Relaxed structures: SnGe3

In SnGe3, one Sn atom in 8 was replaced by Ga or As. All runs used one cell of 32 atoms, in which the atoms and the lattice relaxed.

Ga substituting for Sn in SnGe3 (Fmm2), 1 in 8, relaxed in r2SCAN:
{"group": "Imm2", "cell": {"a": 9.96, "b": 16.583, "c": 10.396}, "sites": [["Ga", "2b", 0, 0.5, 0.1804], ["Ge", "2a", 0, 0, 0.8316], ["Ge", "2b", 0, 0.5, 0.835], ["Ge", "4c", 0.1747, 0.5, 0.0058], ["Ge", "4c", 0.1826, 0, 0.9934], ["Ge", "4d", 0, 0.1251, 0.333], ["Ge", "4d", 0, 0.2508, 0.8318], ["Ge", "4d", 0, 0.3825, 0.3227], ["Ge", "8e", 0.1798, 0.3754, 0.4891], ["Ge", "8e", 0.1828, 0.2498, 0.9941], ["Ge", "8e", 0.184, 0.1236, 0.4945], ["Sn", "2a", 0, 0, 0.1811], ["Sn", "4d", 0, 0.1255, 0.681], ["Sn", "4d", 0, 0.2514, 0.1829], ["Sn", "4d", 0, 0.3761, 0.68]]}

Ga substituting for Sn in SnGe3 (Fmm2), 1 in 8, relaxed in PBEsol:
{"group": "Imm2", "cell": {"a": 9.938, "b": 16.572, "c": 10.392}, "sites": [["Ga", "2b", 0, 0.5, 0.1801], ["Ge", "2a", 0, 0, 0.8316], ["Ge", "2b", 0, 0.5, 0.8346], ["Ge", "4c", 0.1744, 0.5, 0.0059], ["Ge", "4c", 0.1828, 0, 0.9936], ["Ge", "4d", 0, 0.125, 0.3329], ["Ge", "4d", 0, 0.2508, 0.8318], ["Ge", "4d", 0, 0.3827, 0.3224], ["Ge", "8e", 0.1796, 0.3753, 0.489], ["Ge", "8e", 0.1827, 0.2498, 0.9944], ["Ge", "8e", 0.1841, 0.1235, 0.4946], ["Sn", "2a", 0, 0, 0.181], ["Sn", "4d", 0, 0.1255, 0.6808], ["Sn", "4d", 0, 0.2514, 0.183], ["Sn", "4d", 0, 0.376, 0.6798]]}

As substituting for Sn in SnGe3 (Fmm2), 1 in 8, relaxed in r2SCAN:
{"group": "Imm2", "cell": {"a": 10.022, "b": 16.62, "c": 10.389}, "sites": [["As", "2b", 0, 0.5, 0.1765], ["Ge", "2a", 0, 0, 0.8337], ["Ge", "2b", 0, 0.5, 0.8308], ["Ge", "4c", 0.1783, 0.5, 0.9969], ["Ge", "4c", 0.1808, 0, 0.995], ["Ge", "4d", 0, 0.1251, 0.3374], ["Ge", "4d", 0, 0.2518, 0.8313], ["Ge", "4d", 0, 0.3801, 0.3234], ["Ge", "8e", 0.1814, 0.377, 0.4892], ["Ge", "8e", 0.1828, 0.2488, 0.9919], ["Ge", "8e", 0.1838, 0.1256, 0.4997], ["Sn", "2a", 0, 0, 0.1841], ["Sn", "4d", 0, 0.1254, 0.6847], ["Sn", "4d", 0, 0.2495, 0.1797], ["Sn", "4d", 0, 0.3754, 0.6773]]}

As substituting for Sn in SnGe3 (Fmm2), 1 in 8, relaxed in PBEsol:
{"group": "Imm2", "cell": {"a": 10.007, "b": 16.609, "c": 10.371}, "sites": [["As", "2b", 0, 0.5, 0.175], ["Ge", "2a", 0, 0, 0.834], ["Ge", "2b", 0, 0.5, 0.8302], ["Ge", "4c", 0.1784, 0.5, 0.9968], ["Ge", "4c", 0.1807, 0, 0.9955], ["Ge", "4d", 0, 0.125, 0.3382], ["Ge", "4d", 0, 0.2522, 0.8314], ["Ge", "4d", 0, 0.3802, 0.3224], ["Ge", "8e", 0.1813, 0.3771, 0.4886], ["Ge", "8e", 0.1829, 0.2487, 0.992], ["Ge", "8e", 0.184, 0.1257, 0.5005], ["Sn", "2a", 0, 0, 0.1845], ["Sn", "4d", 0, 0.1255, 0.6853], ["Sn", "4d", 0, 0.249, 0.1797], ["Sn", "4d", 0, 0.3753, 0.6765]]}
